Relaxed structures: EuCuOSe

In EuCuOSe, one Eu atom in 8 was replaced by Zr, La or Ce. All runs used one cell of 32 atoms, in which the atoms and the lattice relaxed.

Zr substituting for Eu in EuCuOSe (P4/nmm), 1 in 8, spin-polarized, relaxed in PBEsol:
{"group": "I4mm", "cell": {"a": 7.795, "c": 17.413}, "sites": [["Cu", "8d", 0, 0.2508, 0.9978], ["Cu", "8d", 0, 0.2517, 0.5023], ["Eu", "2a", 0, 0, 0.6833], ["Eu", "4b", 0, 0.5, 0.1803], ["Eu", "8c", 0.2471, 0.2471, 0.8175], ["O", "8d", 0, 0.2367, 0.2462], ["O", "8d", 0, 0.2537, 0.75], ["Se", "2a", 0, 0, 0.4171], ["Se", "2a", 0, 0, 0.9125], ["Se", "4b", 0, 0.5, 0.4129], ["Se", "8c", 0.2447, 0.2447, 0.0868], ["Zr", "2a", 0, 0, 0.1982]]}

Ce substituting for Eu in EuCuOSe (P4/nmm), 1 in 8, spin-polarized, relaxed in PBEsol:
{"group": "I4mm", "cell": {"a": 7.85, "c": 17.34}, "sites": [["Ce", "2a", 0, 0, 0.1875], ["Cu", "8d", 0, 0.25, 0.5003], ["Cu", "8d", 0, 0.2504, 0], ["Eu", "2a", 0, 0, 0.6845], ["Eu", "4b", 0, 0.5, 0.182], ["Eu", "8c", 0.2473, 0.2473, 0.8173], ["O", "8d", 0, 0.2434, 0.2477], ["O", "8d", 0, 0.2522, 0.7504], ["Se", "2a", 0, 0, 0.4148], ["Se", "2a", 0, 0, 0.9144], ["Se", "4b", 0, 0.5, 0.4142], ["Se", "8c", 0.2491, 0.2491, 0.0859]]}
